Relaxed structures: Sc8Se3S4

In Sc8Se3S4, one S atom in 8 (site 3 of 3) was replaced by N or P. All runs used one cell of 30 atoms, in which the atoms and the lattice relaxed.

Sc8Se3S4 (C2/m), relaxed in r2SCAN:
{"group": "C2/m", "cell": {"a": 10.56, "b": 10.59, "c": 7.464, "beta": 134.9}, "sites": [["S", "2b", 0, 0.5, 0], ["S", "2d", 0, 0.5, 0.5], ["S", "4e", 0.25, 0.25, 0], ["Sc", "4g", 0, 0.2635, 0], ["Sc", "4h", 0, 0.2594, 0.5], ["Sc", "4i", 0.2308, 0.5, 0.4802], ["Sc", "4i", 0.2334, 0.5, 0.9842], ["Se", "2a", 0, 0, 0], ["Se", "4f", 0.25, 0.25, 0.5]]}

Sc8Se3S4 (C2/m), relaxed in PBEsol:
{"group": "C2/m", "cell": {"a": 10.444, "b": 10.471, "c": 7.374, "beta": 134.83}, "sites": [["S", "2b", 0, 0.5, 0], ["S", "2d", 0, 0.5, 0.5], ["S", "4e", 0.25, 0.25, 0], ["Sc", "4g", 0, 0.2624, 0], ["Sc", "4h", 0, 0.2607, 0.5], ["Sc", "4i", 0.2303, 0.5, 0.4819], ["Sc", "4i", 0.2327, 0.5, 0.9813], ["Se", "2a", 0, 0, 0], ["Se", "4f", 0.25, 0.25, 0.5]]}

Sc8Se3S4 (C2/m), relaxed in HSE06:
{"group": "C2/m", "cell": {"a": 10.518, "b": 10.55, "c": 7.44, "beta": 134.91}, "sites": [["S", "2b", 0, 0.5, 0], ["S", "2c", 0, 0, 0.5], ["S", "4e", 0.25, 0.25, 0], ["Sc", "4g", 0, 0.2651, 0], ["Sc", "4h", 0, 0.2397, 0.5], ["Sc", "4i", 0.2491, 0.5, 0.0174], ["Sc", "4i", 0.2492, 0.5, 0.478], ["Se", "2a", 0, 0, 0], ["Se", "4f", 0.25, 0.25, 0.5]]}

Sc8Se3S4 (C2/m), relaxed in HSEsol:
{"group": "C2/m", "cell": {"a": 10.426, "b": 10.454, "c": 7.376, "beta": 134.93}, "sites": [["S", "2b", 0, 0.5, 0], ["S", "2c", 0, 0, 0.5], ["S", "4e", 0.25, 0.25, 0], ["Sc", "4g", 0, 0.2641, 0], ["Sc", "4h", 0, 0.2394, 0.5], ["Sc", "4i", 0.2497, 0, 0.5207], ["Sc", "4i", 0.2499, 0, 0.9816], ["Se", "2a", 0, 0, 0], ["Se", "4f", 0.25, 0.25, 0.5]]}

N substituting for S (site 3 of 3) in Sc8Se3S4 (C2/m), 1 in 8, relaxed in r2SCAN:
30
Lattice="-0.0069 -5.2464 5.2416 0.0383 5.244 5.2391 -10.5395 -0.0453 -0.0123" pbc="T T T"
Se -0.01 -0.005 0.015
Sc -5.374 -0.001 2.506
Se -5.276 -2.625 2.622
Se -0.006 -2.639 2.649
S -7.897 -0.035 2.611
Se -10.517 2.555 2.6
Sc -10.419 -0.068 2.716
Sc -7.913 -2.627 2.87
S -5.294 -5.228 5.222
N -7.9 -2.658 5.232
Sc -5.713 -2.718 5.225
Sc -10.087 -2.598 5.239
S -2.63 -2.635 5.238
Sc -7.949 -0.252 5.212
S -10.507 -0.087 5.241
Se -5.244 -0.019 5.219
Sc -10.435 2.437 5.238
S -7.878 2.587 5.231
S -2.608 2.61 5.237
Sc -5.32 2.737 5.223
Sc -7.851 -5.064 5.252
Sc -2.531 -0.016 5.314
Sc -7.887 -2.689 7.594
Se -5.255 -2.631 7.827
Sc -0.053 -0.018 7.781
Sc -2.621 -2.545 7.859
Sc -5.17 -0.008 7.934
S -2.611 -0.013 7.857
Sc -2.602 2.519 7.856
Sc -2.692 -0.011 10.401

N substituting for S (site 3 of 3) in Sc8Se3S4 (C2/m), 1 in 8, relaxed in PBEsol:
30
Lattice="-0.003 -5.1863 5.1816 0.0412 5.1899 5.1851 -10.4256 -0.0443 -0.0194" pbc="T T T"
Se -0.018 -0.006 0.017
Sc -5.326 -0.006 2.478
Se -5.216 -2.6 2.588
Se -0.006 -2.605 2.621
S -7.81 -0.032 2.577
Se -10.403 2.535 2.566
Sc -10.294 -0.059 2.676
Sc -7.824 -2.578 2.812
Sc -7.851 -0.235 5.131
S -5.239 -5.163 5.155
Sc -7.771 -5.016 5.205
Sc -5.638 -2.678 5.161
Sc -9.984 -2.573 5.175
N -7.811 -2.625 5.168
S -2.598 -2.603 5.178
S -10.383 -0.088 5.18
Se -5.176 -0.015 5.157
Sc -10.327 2.415 5.175
S -7.789 2.563 5.17
S -2.576 2.585 5.179
Sc -5.251 2.71 5.165
Sc -2.497 -0.012 5.268
Sc -7.798 -2.673 7.524
Se -5.191 -2.602 7.734
Sc -0.067 -0.01 7.705
Sc -2.586 -2.501 7.773
Sc -5.088 -0.007 7.836
S -2.578 -0.008 7.77
Sc -2.57 2.484 7.768
Sc -2.659 -0.005 10.273

N substituting for S (site 3 of 3) in Sc8Se3S4 (C2/m), 1 in 8, relaxed in HSE06:
30
Lattice="-0.0078 -5.2255 5.2192 0.0419 5.2279 5.2215 -10.5067 -0.0498 -0.0151" pbc="T T T"
Se -0.014 -0.011 0.018
Sc -5.367 -0.001 2.485
Se -5.261 -2.615 2.606
Se -0.01 -2.628 2.639
S -7.871 -0.037 2.599
Se -10.482 2.542 2.591
Sc -10.376 -0.072 2.713
Sc -7.891 -2.614 2.86
S -5.278 -5.202 5.196
Sc -7.825 -5.048 5.233
Sc -5.7 -2.707 5.2
Sc -10.05 -2.592 5.217
N -7.875 -2.65 5.208
S -2.622 -2.625 5.216
Sc -7.926 -0.251 5.184
S -10.473 -0.097 5.22
Se -5.223 -0.012 5.195
Sc -10.387 2.408 5.217
S -7.85 2.577 5.21
S -2.597 2.602 5.217
Sc -5.314 2.747 5.202
Sc -2.517 -0.015 5.308
Sc -7.86 -2.685 7.557
Sc -0.064 -0.015 7.747
Se -5.234 -2.621 7.793
Sc -2.609 -2.519 7.827
S -2.601 -0.011 7.827
Sc -2.593 2.498 7.826
Sc -5.138 -0.006 7.907
Sc -2.685 -0.007 10.346

N substituting for S (site 3 of 3) in Sc8Se3S4 (C2/m), 1 in 8, relaxed in HSEsol:
30
Lattice="-0.007 -5.1816 5.1758 0.0424 5.1807 5.1749 -10.41 -0.0495 -0.0165" pbc="T T T"
Se -0.015 -0.01 0.016
Sc -5.32 -0.004 2.469
Se -5.211 -2.596 2.586
Se -0.01 -2.605 2.616
S -7.799 -0.037 2.575
Se -10.386 2.521 2.565
Sc -10.277 -0.07 2.682
Sc -7.817 -2.586 2.824
Sc -7.849 -0.248 5.132
S -5.23 -5.159 5.152
Sc -7.755 -5.009 5.195
Sc -5.637 -2.683 5.156
Sc -9.968 -2.573 5.171
N -7.802 -2.628 5.163
S -2.597 -2.603 5.171
S -10.374 -0.097 5.174
Se -5.173 -0.015 5.151
Sc -10.299 2.392 5.167
S -7.777 2.553 5.163
S -2.572 2.578 5.171
Sc -5.256 2.714 5.158
Sc -2.495 -0.015 5.264
Sc -7.787 -2.671 7.502
Se -5.185 -2.602 7.727
Sc -0.067 -0.016 7.684
Sc -2.584 -2.497 7.762
Sc -5.085 -0.01 7.834
S -2.576 -0.013 7.759
Sc -2.568 2.471 7.756
Sc -2.657 -0.011 10.253

P substituting for S (site 3 of 3) in Sc8Se3S4 (C2/m), 1 in 8, relaxed in r2SCAN:
30
Lattice="0.0079 -5.3049 5.299 0.0225 5.2927 5.2867 -10.5872 -0.0146 -0.0112" pbc="T T T"
Sc -7.866 0.023 0.056
Sc -5.376 -0.012 2.536
S -7.933 -0.014 2.638
Sc -7.926 2.558 2.598
Se -5.271 2.634 2.637
Sc -7.94 -2.586 2.678
Se -0.008 -2.647 2.65
Sc -10.489 -0.015 2.74
Se 0.004 2.647 2.654
Sc -8 -0.051 5.22
S -5.285 -5.304 5.289
Sc -5.37 -2.771 5.285
P -7.929 -2.666 5.288
S -2.635 -2.659 5.293
Sc -10.488 -2.562 5.29
Se -5.26 0.002 5.278
S 0.014 -0.014 5.297
Sc -10.539 2.491 5.285
S -7.922 2.632 5.281
S -2.628 2.64 5.287
Sc -5.304 2.773 5.278
Se 0.004 5.277 5.296
Sc -2.545 -0.007 5.383
Sc -0.088 -0.005 7.849
Sc -2.627 -2.555 7.942
S -2.624 -0.013 7.936
Sc -2.621 2.53 7.931
Se -5.26 2.632 7.92
Sc -5.16 -0.021 8.024
Sc -2.703 -0.018 10.49

P substituting for S (site 3 of 3) in Sc8Se3S4 (C2/m), 1 in 8, relaxed in PBEsol:
30
Lattice="0.013 -5.2436 5.238 0.0238 5.2352 5.2296 -10.467 -0.0108 -0.0179" pbc="T T T"
Sc -7.781 0.013 0.065
Sc -5.327 -0.011 2.512
Se -0.003 -2.616 2.621
Sc -7.846 -2.539 2.629
S -7.841 -0.01 2.603
Sc -7.836 2.519 2.578
Se -5.212 2.607 2.604
Se 0.007 2.62 2.624
Sc -10.355 -0.009 2.695
Sc -7.901 -0.034 5.142
S -5.221 -5.242 5.225
Sc -5.285 -2.733 5.221
P -7.835 -2.632 5.222
S -2.601 -2.627 5.231
Sc -10.384 -2.531 5.224
Se -5.199 0.004 5.217
S 0.019 -0.011 5.238
Sc -10.421 2.477 5.219
S -7.829 2.607 5.218
S -2.596 2.613 5.227
Sc -5.237 2.738 5.217
Se 0.008 5.222 5.237
Sc -2.517 -0.006 5.333
Sc -2.591 -2.513 7.849
S -2.589 -0.009 7.846
Sc -0.092 -0.002 7.767
Sc -2.588 2.495 7.843
Se -5.198 2.606 7.83
Sc -5.086 -0.016 7.925
Sc -2.661 -0.012 10.36

P substituting for S (site 3 of 3) in Sc8Se3S4 (C2/m), 1 in 8, relaxed in HSE06:
30
Lattice="0.0075 -5.2845 5.2777 0.0232 5.2736 5.2668 -10.5514 -0.0157 -0.0115" pbc="T T T"
Sc -7.834 0.021 0.066
Sc -5.37 -0.016 2.515
Se -0.01 -2.634 2.639
S -7.906 -0.014 2.628
Sc -7.898 2.537 2.588
Se -5.25 2.62 2.628
Se 0.005 2.64 2.645
Sc -7.914 -2.566 2.667
Sc -10.441 -0.013 2.74
Sc -7.978 -0.05 5.189
S -5.265 -5.28 5.267
Sc -5.357 -2.768 5.264
P -7.902 -2.657 5.266
S -2.626 -2.649 5.272
Sc -10.447 -2.545 5.269
Se -5.241 0.005 5.256
S 0.012 -0.017 5.278
Sc -10.49 2.465 5.264
S -7.894 2.622 5.261
S -2.619 2.63 5.267
Sc -5.298 2.779 5.258
Se 0.004 5.255 5.277
Sc -2.534 -0.008 5.377
Sc -0.103 -0.001 7.811
Sc -2.617 -2.53 7.911
S -2.615 -0.012 7.906
Sc -2.613 2.506 7.901
Se -5.242 2.621 7.888
Sc -5.127 -0.023 8
Sc -2.696 -0.016 10.434

P substituting for S (site 3 of 3) in Sc8Se3S4 (C2/m), 1 in 8, relaxed in HSEsol:
30
Lattice="0.0087 -5.2371 5.2318 0.0226 5.2263 5.221 -10.4566 -0.0138 -0.0124" pbc="T T T"
Sc -7.768 0.015 0.071
Sc -5.327 -0.014 2.5
Se -0.008 -2.611 2.616
Sc -7.841 -2.536 2.635
S -7.835 -0.013 2.604
Sc -7.828 2.51 2.573
Se -5.205 2.599 2.604
Se 0.005 2.616 2.621
Sc -10.343 -0.012 2.707
Sc -7.902 -0.041 5.136
S -5.217 -5.234 5.22
Sc -5.295 -2.737 5.218
P -7.83 -2.632 5.22
S -2.602 -2.625 5.226
Sc -10.365 -2.526 5.222
Se -5.195 0.004 5.211
S 0.013 -0.015 5.232
Sc -10.401 2.456 5.216
S -7.823 2.6 5.214
S -2.595 2.607 5.221
Sc -5.245 2.744 5.212
Se 0.005 5.21 5.23
Sc -2.514 -0.008 5.334
Sc -0.104 -0.002 7.75
Sc -2.593 -2.505 7.841
S -2.591 -0.012 7.836
Sc -2.589 2.482 7.832
Se -5.195 2.598 7.82
Sc -5.077 -0.021 7.923
Sc -2.667 -0.015 10.339
